Relaxed structures: SrAg2GeS3Se

In SrAg2GeS3Se, one S atom in 12 (site 3 of 3) was replaced by P, As or Te. All runs used one cell of 32 atoms, in which the atoms and the lattice relaxed.

SrAg2GeS3Se (P1), relaxed in r2SCAN:
32
Lattice="-7.6369 6.0797 -0.0348 0.1223 -0.2163 -9.8759 -1.0485 -9.0307 4.9572" pbc="T T T"
Ag 0.12 -0.229 -9.858
Sr -7.021 2.535 -7.453
S -0.963 -0.611 -7.35
Ge -3.18 -0.461 -7.354
S -3.835 1.662 -7.412
S -4.014 -1.455 -5.548
Ag -2.344 -3.17 -4.919
Ag -6.571 -0.888 -4.943
Ag -0.35 -0.878 -4.927
Ag -3.76 2.919 -4.937
Se -6.407 -4.483 -4.371
Se -7.822 1.606 -4.389
Sr -1.848 -6.487 -2.479
S -6.299 -1.28 -2.474
Sr -3.264 -0.397 -2.497
S -7.715 4.81 -2.492
S -3.427 -3.552 -2.411
Ge -5.644 -3.403 -2.415
S -4.843 2.537 -2.43
Ge -7.06 2.687 -2.434
S -6.478 -4.396 -0.609
S -7.894 1.693 -0.628
Ag -2.814 -3.82 0.012
Ag -6.224 -0.022 0.002
Ag -4.23 2.27 -0.006
Se -2.649 -7.415 0.584
Se -4.065 -1.325 0.566
Sr -5.728 -3.338 2.442
Ge -1.887 -6.334 2.54
S -2.542 -4.211 2.482
S -7.307 -0.404 2.509
S -2.721 -7.328 4.346

P substituting for S (site 3 of 3) in SrAg2GeS3Se (P1), 1 in 12, relaxed in r2SCAN:
32
Lattice="-7.5938 6.0673 -0.0367 0.147 -0.1811 -9.8891 -1.0524 -9.0262 4.9993" pbc="T T T"
Ag 0.13 -0.18 -9.876
S -0.893 -0.554 -7.355
Ge -3.111 -0.419 -7.369
S -3.769 1.706 -7.418
Sr -6.918 2.59 -7.425
S -3.949 -1.414 -5.561
Ag -6.531 -0.891 -4.958
Ag -2.305 -3.124 -4.921
Ag -0.134 -0.789 -4.934
Ag -3.745 2.94 -4.914
Se -6.351 -4.427 -4.372
Se -7.792 1.599 -4.374
S -6.255 -1.253 -2.509
Sr -3.253 -0.415 -2.49
Sr -1.817 -6.445 -2.438
S -3.386 -3.529 -2.434
S -0.105 -1.265 -2.422
S -4.818 2.513 -2.394
Ge -7.039 2.678 -2.41
Ge -5.634 -3.415 -2.325
S -7.875 1.69 -0.597
P -6.428 -4.405 -0.473
Ag -2.919 -3.856 0.008
Ag -6.196 -0.04 -0.039
Ag -4.254 2.27 0.027
Se -2.657 -7.456 0.625
Se -4.039 -1.316 0.573
S -2.526 -4.208 2.468
Sr -5.708 -3.341 2.451
S -7.258 -0.414 2.519
Ge -1.884 -6.338 2.56
S -2.731 -7.311 4.378

P substituting for S (site 3 of 3) in SrAg2GeS3Se (P1), 1 in 12, relaxed in PBEsol:
32
Lattice="-7.4822 5.983 -0.0774 0.1197 -0.1428 -9.7348 -1.0377 -8.9356 4.9519" pbc="T T T"
Ag 0.092 -0.132 -9.709
Sr -6.834 2.582 -7.353
Ge -3.089 -0.388 -7.268
S -3.749 1.744 -7.308
S -0.864 -0.521 -7.239
S -3.926 -1.386 -5.449
Ag -6.455 -0.893 -4.896
Ag -2.28 -3.063 -4.846
Ag -0.185 -0.84 -4.849
Ag -3.7 2.897 -4.849
Se -7.683 1.569 -4.369
Se -6.283 -4.377 -4.341
S -6.19 -1.205 -2.475
Sr -3.215 -0.395 -2.472
Sr -1.806 -6.351 -2.39
S -3.308 -3.477 -2.409
S -0.125 -1.203 -2.364
S -4.717 2.487 -2.381
Ge -6.944 2.649 -2.393
Ge -5.56 -3.374 -2.288
S -7.79 1.659 -0.577
P -6.351 -4.364 -0.432
Ag -6.124 -0.045 -0.054
Ag -2.896 -3.828 0.013
Ag -4.201 2.213 0.012
Se -3.998 -1.331 0.52
Se -2.617 -7.392 0.601
S -2.5 -4.126 2.446
Sr -5.627 -3.306 2.411
Ge -1.861 -6.264 2.541
S -7.116 -0.421 2.458
S -2.714 -7.241 4.365

As substituting for S (site 3 of 3) in SrAg2GeS3Se (P1), 1 in 12, relaxed in r2SCAN:
32
Lattice="-7.616 6.0899 -0.0292 0.1541 -0.1856 -9.9154 -1.0496 -9.0465 5.0094" pbc="T T T"
Sr -6.944 2.586 -7.466
S -0.888 -0.554 -7.375
Ge -3.107 -0.412 -7.4
S -3.764 1.714 -7.441
S -3.936 -1.4 -5.578
Ag -6.526 -0.852 -4.979
Ag -0.9 -9.216 -4.899
Ag -2.309 -3.133 -4.941
Ag -0.283 -0.861 -4.932
Ag -3.729 2.868 -4.911
Se -6.361 -4.432 -4.392
Se -7.817 1.613 -4.373
S -3.379 -3.521 -2.452
S -6.244 -1.229 -2.54
Sr -3.245 -0.407 -2.481
S -7.708 4.813 -2.458
Sr -1.805 -6.461 -2.441
Ge -5.625 -3.393 -2.368
S -4.831 2.525 -2.39
Ge -7.054 2.685 -2.406
S -7.896 1.694 -0.596
As -6.455 -4.401 -0.423
Ag -2.968 -3.887 0.003
Ag -6.199 -0.027 -0.047
Ag -4.261 2.28 0.029
Se -2.623 -7.481 0.639
Se -4.053 -1.315 0.58
S -2.528 -4.221 2.467
Sr -5.698 -3.324 2.515
S -7.27 -0.392 2.533
Ge -1.874 -6.349 2.573
S -2.724 -7.322 4.39

As substituting for S (site 3 of 3) in SrAg2GeS3Se (P1), 1 in 12, relaxed in PBEsol:
32
Lattice="-7.4966 6.001 -0.0764 0.1197 -0.1453 -9.7583 -1.0373 -8.9586 4.9617" pbc="T T T"
Sr -6.859 2.576 -7.387
S -0.863 -0.522 -7.26
Ge -3.088 -0.382 -7.301
S -3.749 1.751 -7.332
S -3.912 -1.366 -5.462
Ag -2.307 -3.095 -4.872
Ag -6.45 -0.855 -4.922
Ag -0.332 -0.896 -4.85
Ag -0.932 -9.078 -4.782
Ag -3.682 2.819 -4.849
Se -6.3 -4.391 -4.357
Se -7.705 1.58 -4.375
S -6.181 -1.185 -2.508
Sr -3.208 -0.387 -2.466
Sr -1.8 -6.369 -2.394
S -3.302 -3.472 -2.431
S -0.109 -1.212 -2.373
S -4.727 2.494 -2.383
Ge -6.958 2.654 -2.394
Ge -5.553 -3.355 -2.332
S -7.813 1.659 -0.583
As -6.372 -4.356 -0.377
Ag -6.129 -0.035 -0.068
Ag -2.954 -3.863 0.005
Ag -4.206 2.217 0.01
Se -4.015 -1.338 0.527
Se -2.579 -7.42 0.612
S -2.502 -4.141 2.441
Sr -5.605 -3.292 2.486
S -7.12 -0.406 2.463
Ge -1.852 -6.278 2.554
S -2.708 -7.253 4.377

Te substituting for S (site 3 of 3) in SrAg2GeS3Se (P1), 1 in 12, relaxed in r2SCAN:
32
Lattice="-7.6732 6.087 -0.022 0.1503 -0.2026 -10.0185 -1.0861 -9.0723 5.0446" pbc="T T T"
Sr -7.101 2.5 -7.641
S -0.953 -0.593 -7.464
Ge -3.164 -0.453 -7.5
S -3.818 1.67 -7.55
S -3.973 -1.411 -5.65
Ag -6.576 -0.803 -5.054
Ag -2.367 -3.199 -5.036
Ag -3.702 2.773 -4.951
Ag -0.948 -9.261 -4.927
Ag -0.552 -0.93 -4.92
Se -6.443 -4.48 -4.425
Se -7.879 1.623 -4.405
Ge -5.597 -3.329 -2.554
S -6.247 -1.208 -2.613
Sr -1.862 -6.51 -2.522
S -3.388 -3.518 -2.497
Sr -3.237 -0.383 -2.463
S -0.104 -1.304 -2.398
S -4.896 2.514 -2.378
Ge -7.121 2.663 -2.41
S -7.973 1.617 -0.629
Te -6.563 -4.382 -0.441
Ag -2.924 -3.891 -0.008
Ag -6.234 -0.045 -0.038
Ag -4.273 2.249 0.019
Se -2.613 -7.484 0.638
Se -4.117 -1.369 0.601
S -2.572 -4.254 2.497
Ge -1.899 -6.372 2.605
S -7.354 -0.412 2.565
Sr -5.739 -3.319 2.67
S -2.753 -7.341 4.417

Te substituting for S (site 3 of 3) in SrAg2GeS3Se (P1), 1 in 12, relaxed in PBEsol:
32
Lattice="-7.5358 5.9812 -0.0891 0.0969 -0.1519 -9.8343 -1.0904 -9.0004 4.9904" pbc="T T T"
Ag 0.075 -0.139 -9.779
Sr -7.014 2.478 -7.546
Ge -3.163 -0.42 -7.373
S -3.825 1.706 -7.422
S -0.945 -0.554 -7.331
S -3.962 -1.367 -5.502
Ag -2.4 -3.176 -4.955
Ag -6.527 -0.835 -4.993
Ag -3.651 2.739 -4.878
Ag -0.603 -0.954 -4.83
Se -6.401 -4.467 -4.38
Se -7.767 1.583 -4.422
S -6.209 -1.179 -2.576
Sr -1.881 -6.419 -2.473
S -3.333 -3.484 -2.464
Ge -5.55 -3.305 -2.513
Sr -3.214 -0.368 -2.461
S -4.786 2.467 -2.385
Ge -7.019 2.619 -2.415
S -0.131 -1.234 -2.338
S -7.878 1.567 -0.634
Te -6.502 -4.354 -0.396
Ag -6.149 -0.071 -0.075
Ag -2.922 -3.897 -0.009
Ag -4.202 2.18 -0.014
Se -4.063 -1.404 0.548
Se -2.575 -7.432 0.598
S -2.557 -4.195 2.467
S -7.197 -0.463 2.468
Ge -1.885 -6.322 2.577
Sr -5.644 -3.303 2.624
S -2.749 -7.293 4.391
